Relaxed structures from a DFT study of Mg on In's site in In2O3 (Ia-3); C2-symmetric In site

They can include metastable forms, forms that only their symmetry keeps from distorting, and reference structures, such as a clean host or a free molecule. Many lattices were held, and may come from another functional.

A supercell with the defect (31 In, 1 Mg and 48 O atoms, charge +1), relaxed in r2SCAN:
80
Lattice="0 0 -10.1756 0 10.1756 0 10.1756 0 0" pbc="T T T"
In 5.057 0.011 -10.166
In 7.63 7.304 -10.162
O 3.644 1.335 -9.193
O 6.494 3.745 -9.193
O 1.402 6.597 -9.153
O 8.811 8.838 -9.187
O 9.139 1.465 -8.872
O 0.962 3.725 -8.851
O 3.727 4.133 -8.757
O 6.038 6.539 -8.832
O 3.997 8.769 -8.834
O 6.407 0.97 -8.74
O 8.815 6.056 -8.745
O 1.155 9.662 -8.195
In 5.038 2.53 -7.965
In 10.111 7.603 -7.894
Mg 3.095 0 -7.632
In 7.949 0 -7.632
In 2.2 5.088 -7.632
In 7.256 5.088 -7.631
In 10.112 2.572 -7.369
In 5.038 7.646 -7.299
O 1.154 0.513 -7.069
O 8.815 4.12 -6.519
O 3.727 6.043 -6.507
O 6.407 9.206 -6.523
O 3.999 1.407 -6.43
O 6.038 3.636 -6.431
O 0.963 6.45 -6.412
O 9.139 8.711 -6.392
O 8.812 1.338 -6.076
O 1.402 3.579 -6.11
O 6.494 6.43 -6.069
O 3.643 8.841 -6.071
In 7.63 2.871 -5.102
In 5.103 5.099 -5.087
In 10.174 5.055 -5.076
In 2.561 7.299 -5.086
In 7.594 7.947 -5.062
In 10.141 10.112 -5.088
In 5.057 10.164 -5.097
In 2.632 2.244 -5.037
O 6.514 1.332 -4.141
O 3.686 3.779 -4.103
O 8.753 6.416 -4.104
O 1.415 8.82 -4.067
O 1.002 1.403 -3.88
O 9.215 3.638 -3.759
O 6.451 4.113 -3.669
O 1.349 6.052 -3.665
O 4.127 6.521 -3.743
O 6.061 8.757 -3.741
O 3.765 0.989 -3.627
O 8.835 9.181 -3.627
In 5.123 2.556 -2.877
In 0.008 7.625 -2.856
In 2.218 0 -2.544
In 7.281 0 -2.544
In 2.897 5.088 -2.544
In 7.98 5.088 -2.544
In 0.008 2.551 -2.232
In 5.123 7.619 -2.211
O 8.836 0.994 -1.461
O 3.765 9.187 -1.461
O 1.349 4.124 -1.422
O 6.451 6.062 -1.419
O 6.062 1.418 -1.346
O 4.126 3.655 -1.345
O 9.215 6.539 -1.329
O 1.002 8.773 -1.208
O 1.416 1.355 -1.019
O 8.753 3.759 -0.984
O 3.686 6.398 -0.986
O 6.514 8.843 -0.946
In 2.632 7.932 -0.051
In 10.141 0.064 0
In 7.594 2.229 -0.026
In 2.561 2.877 -0.002
In 5.103 5.076 -0.001
In 10.174 5.121 -0.012

A supercell with the defect (63 In, 1 Mg and 96 O atoms, charge +1), relaxed in r2SCAN:
160
Lattice="-10.1756 -10.1756 0 -10.1756 0 -10.1756 0 -10.1756 -10.1756" pbc="T T T"
O -11.551 -11.519 -19.365
O -14.295 -13.836 -19.005
O -16.61 -16.236 -18.926
O -9.012 -10.691 -18.369
In -13.08 -15.284 -17.812
In -12.418 -10.176 -17.808
In -15.287 -12.727 -17.468
In -10.242 -7.615 -17.54
O -9.012 -9.661 -17.246
O -16.623 -14.311 -16.683
O -13.952 -11.15 -16.691
O -16.34 -18.942 -16.605
O -14.312 -16.714 -16.605
O -11.232 -11.628 -16.582
O -18.948 -16.774 -16.282
O -11.551 -8.834 -16.25
O -13.849 -13.928 -16.244
In -12.719 -17.473 -15.27
In -15.251 -15.257 -15.265
In -10.174 -15.271 -15.252
In -17.815 -13.074 -15.253
In -10.215 -10.237 -15.278
In -10.179 -5.115 -15.263
In -12.762 -12.396 -15.239
In -7.542 -7.939 -15.218
O -13.846 -19.013 -14.301
O -16.67 -16.577 -14.277
O -11.609 -13.927 -14.289
O -8.761 -11.515 -14.316
O -13.83 -8.838 -14.309
O -9.181 -8.765 -14.069
O -11.146 -16.697 -13.924
O -16.23 -13.833 -13.921
O -14.299 -11.592 -13.92
O -11.137 -6.533 -13.93
O -13.912 -16.235 -13.84
O -19.01 -14.312 -13.84
O -8.826 -14.282 -13.839
O -11.53 -11.16 -13.823
O -6.413 -9.194 -13.809
In -15.236 -17.8 -13.05
In -10.177 -12.73 -13.062
In -17.456 -15.264 -12.72
In -12.372 -15.264 -12.72
In -13.067 -10.169 -12.714
In -7.967 -10.193 -12.745
In -2.891 -10.183 -12.725
In -12.376 -5.088 -12.72
In -10.177 -17.798 -12.377
In -15.236 -12.728 -12.389
In -5.081 -12.724 -12.374
In -10.168 -7.635 -12.407
O -11.53 -19.368 -11.617
O -8.825 -16.245 -11.6
O -13.912 -14.293 -11.6
O -16.589 -11.158 -11.63
O -6.43 -11.153 -11.609
O -11.506 -9.194 -11.621
O -8.834 -6.04 -11.599
O -11.146 -13.832 -11.516
O -9.197 -11.595 -11.535
O -4.124 -8.76 -11.519
O -14.284 -8.747 -11.523
O -6.054 -6.52 -11.519
O -11.137 -3.644 -11.509
O -19.356 -11.587 -11.37
O -16.67 -13.951 -11.162
O -8.748 -8.815 -11.218
O -11.592 -6.423 -11.157
O -11.609 -16.602 -11.15
O -6.511 -13.922 -11.145
O -13.845 -11.514 -11.138
O -3.654 -11.514 -11.13
In -10.215 -20.291 -10.161
In -7.609 -17.486 -10.166
In -15.251 -15.271 -10.174
In -10.174 -15.257 -10.187
In -12.719 -13.054 -10.17
In -17.717 -12.413 -10.222
In -7.634 -12.381 -10.18
In -15.276 -10.163 -10.168
In -10.173 -10.174 -10.192
In -5.107 -10.177 -10.174
In -12.715 -7.968 -10.177
In -2.586 -7.956 -10.2
In -7.639 -7.278 -10.186
In -15.262 -5.093 -10.178
In -10.179 -5.062 -10.176
In -12.723 -2.881 -10.168
O -8.752 -13.919 -9.2
O -11.594 -11.515 -9.204
O -16.68 -8.849 -9.187
O -6.544 -8.825 -9.21
O -13.845 -6.439 -9.204
O -3.674 -6.424 -9.196
O -8.772 -3.578 -9.157
O -9.213 -16.689 -8.851
O -1.057 -8.725 -8.857
O -14.312 -13.813 -8.834
O -16.339 -11.585 -8.834
O -6.072 -11.601 -8.83
O -8.838 -11.145 -8.761
O -11.126 -8.737 -8.845
O -9.206 -6.452 -8.834
O -6.447 -6.042 -8.756
O -11.527 -14.294 -8.749
O -13.912 -9.208 -8.743
O -3.777 -9.202 -8.748
O -11.53 -4.119 -8.746
In -10.174 -12.729 -7.974
In -15.29 -7.653 -7.969
In -5.111 -7.625 -7.971
In -10.242 -2.562 -7.9
In -7.977 -15.286 -7.644
Mg -17.241 -10.176 -7.632
In -12.362 -10.176 -7.632
In -7.303 -10.176 -7.632
In -7.977 -5.066 -7.62
In -2.904 -5.068 -7.627
In -10.174 -7.623 -7.29
In -5.115 -2.524 -7.294
O -13.911 -11.143 -6.521
O -8.839 -9.207 -6.503
O -11.527 -6.059 -6.515
O -1.354 -6.057 -6.518
O -6.434 -4.116 -6.514
O -9.206 -13.9 -6.43
O -11.126 -11.615 -6.419
O -6.073 -8.752 -6.434
O -4.119 -6.515 -6.434
O -9.214 -3.662 -6.413
O -6.544 -11.528 -6.054
O -11.594 -8.838 -6.06
O -8.752 -6.433 -6.064
O -3.67 -3.737 -6.06
O -6.504 -1.328 -6.077
In -12.715 -12.384 -5.086
In -10.173 -10.179 -5.072
In -5.107 -10.175 -5.089
In -7.634 -7.971 -5.084
In -2.547 -7.295 -5.096
In -5.086 -5.084 -5.086
In -7.609 -2.866 -5.098
In -5.1 -0.013 -5.096
O -6.511 -6.43 -4.119
O -1.417 -3.753 -4.107
O -8.748 -11.536 -4.046
O -6.43 -9.199 -3.655
O -9.198 -8.757 -3.728
O -3.733 -6.062 -3.667
O -6.055 -3.66 -3.742
O -4.108 -1.429 -3.741
O -11.506 -11.158 -3.643
In -10.168 -12.717 -2.856
In -5.081 -7.628 -2.891
In -7.966 -10.16 -2.519
In -7.287 -5.088 -2.544
O -3.733 -4.114 -1.421
O -6.055 -6.517 -1.346
O -8.761 -8.837 -0.948

A supercell with the defect (31 In, 1 Mg and 48 O atoms, charge +1), relaxed in HSE06:
80
Lattice="0 0 -10.1514 0 10.1514 0 10.1514 0 0" pbc="T T T"
In 5.046 0.01 -10.143
In 7.611 7.285 -10.138
O 3.643 1.338 -9.179
O 6.477 3.736 -9.171
O 8.79 8.816 -9.163
O 1.395 6.584 -9.13
O 9.115 1.463 -8.852
O 0.959 3.718 -8.829
O 6.024 6.522 -8.81
O 3.987 8.743 -8.817
O 6.392 0.967 -8.72
O 3.715 4.122 -8.738
O 8.79 6.042 -8.726
O 1.142 9.652 -8.167
In 5.026 2.523 -7.949
In 10.083 7.582 -7.877
Mg 3.092 -0.001 -7.614
In 7.931 -0.001 -7.614
In 2.192 5.075 -7.614
In 7.235 5.075 -7.614
In 10.083 2.568 -7.351
In 5.025 7.627 -7.279
O 1.142 0.498 -7.061
O 8.79 4.108 -6.502
O 3.715 6.028 -6.49
O 6.392 9.182 -6.507
O 3.988 1.407 -6.411
O 6.024 3.627 -6.417
O 0.96 6.432 -6.398
O 9.115 8.688 -6.377
O 8.791 1.334 -6.065
O 1.396 3.566 -6.098
O 6.477 6.414 -6.056
O 3.643 8.812 -6.05
In 7.611 2.864 -5.09
In 10.147 5.043 -5.064
In 5.09 5.086 -5.075
In 2.554 7.278 -5.072
In 7.575 7.927 -5.051
In 5.046 10.14 -5.084
In 10.113 10.084 -5.074
In 2.628 2.241 -5.022
O 6.498 1.329 -4.13
O 3.678 3.769 -4.09
O 8.731 6.4 -4.091
O 1.409 8.797 -4.054
O 1.003 1.395 -3.876
O 9.193 3.628 -3.75
O 6.435 4.1 -3.661
O 1.345 6.037 -3.657
O 4.116 6.503 -3.733
O 6.051 8.736 -3.732
O 3.756 0.988 -3.619
O 8.814 9.156 -3.619
In 5.112 2.549 -2.87
In 0.007 7.605 -2.85
In 2.213 -0.001 -2.538
In 7.263 -0.001 -2.538
In 2.89 5.075 -2.538
In 7.961 5.075 -2.538
In 0.007 2.544 -2.226
In 5.111 7.601 -2.206
O 8.814 0.993 -1.458
O 3.756 9.162 -1.458
O 1.345 4.112 -1.419
O 6.436 6.05 -1.415
O 6.051 1.414 -1.344
O 4.115 3.647 -1.344
O 9.193 6.522 -1.327
O 1.003 8.754 -1.2
O 1.41 1.353 -1.022
O 8.731 3.75 -0.985
O 3.679 6.382 -0.987
O 6.498 8.82 -0.946
In 2.627 7.909 -0.054
In 10.113 0.065 -0.002
In 7.575 2.223 -0.026
In 2.554 2.872 -0.004
In 5.09 5.064 -0.001
In 10.147 5.107 -0.012

A supercell with the defect (31 In, 1 Mg and 48 O atoms, charge +1), relaxed in PBEsol:
80
Lattice="0 0 -10.1698 0 10.1698 0 10.1698 0 0" pbc="T T T"
In 5.053 0.009 -10.161
In 10.134 0.061 -10.168
In 7.625 7.297 -10.157
O 3.642 1.334 -9.187
O 6.489 3.74 -9.186
O 8.802 8.831 -9.183
O 1.4 6.589 -9.148
O 9.128 1.461 -8.865
O 0.964 3.72 -8.845
O 3.725 4.13 -8.753
O 6.038 6.531 -8.827
O 3.994 8.761 -8.831
O 6.401 0.97 -8.737
O 8.811 6.053 -8.742
O 1.139 9.662 -8.187
In 5.036 2.529 -7.961
In 10.105 7.601 -7.893
Mg 3.092 -0.001 -7.628
In 7.943 -0.001 -7.628
In 2.196 5.084 -7.628
In 7.252 5.084 -7.627
In 10.105 2.567 -7.362
In 5.035 7.639 -7.294
O 1.139 0.507 -7.069
O 8.811 4.115 -6.514
O 3.726 6.039 -6.502
O 6.401 9.198 -6.517
O 3.996 1.408 -6.424
O 6.037 3.637 -6.428
O 0.964 6.447 -6.41
O 9.128 8.708 -6.391
O 8.803 1.337 -6.072
O 1.401 3.579 -6.107
O 6.489 6.427 -6.068
O 3.641 8.835 -6.07
In 7.625 2.871 -5.098
In -0.001 5.051 -5.074
In 5.101 5.096 -5.084
In 2.561 7.292 -5.083
In 7.589 7.944 -5.059
In 10.135 10.106 -5.087
In 5.053 10.159 -5.094
In 2.631 2.243 -5.031
O 6.507 1.331 -4.136
O 3.688 3.776 -4.097
O 8.75 6.413 -4.103
O 1.412 8.815 -4.067
O 1.002 1.401 -3.874
O 9.208 3.637 -3.756
O 6.448 4.11 -3.669
O 1.349 6.049 -3.666
O 4.123 6.515 -3.741
O 6.057 8.754 -3.74
O 3.762 0.988 -3.626
O 8.829 9.175 -3.628
In 5.121 2.554 -2.877
In 0.007 7.619 -2.859
In 2.212 -0.001 -2.543
In 7.275 -0.001 -2.543
In 2.897 5.084 -2.543
In 7.979 5.084 -2.543
In 0.007 2.549 -2.228
In 5.121 7.614 -2.208
O 8.83 0.993 -1.457
O 3.762 9.18 -1.46
O 1.349 4.119 -1.419
O 6.448 6.058 -1.417
O 6.058 1.413 -1.345
O 4.123 3.654 -1.345
O 9.209 6.532 -1.33
O 1.002 8.767 -1.211
O 1.413 1.353 -1.018
O 8.75 3.755 -0.984
O 3.689 6.393 -0.989
O 6.507 8.836 -0.948
In 2.63 7.924 -0.055
In 7.589 2.224 -0.027
In 2.56 2.877 -0.003
In -0.001 5.117 -0.011
In 5.101 5.072 -0.001
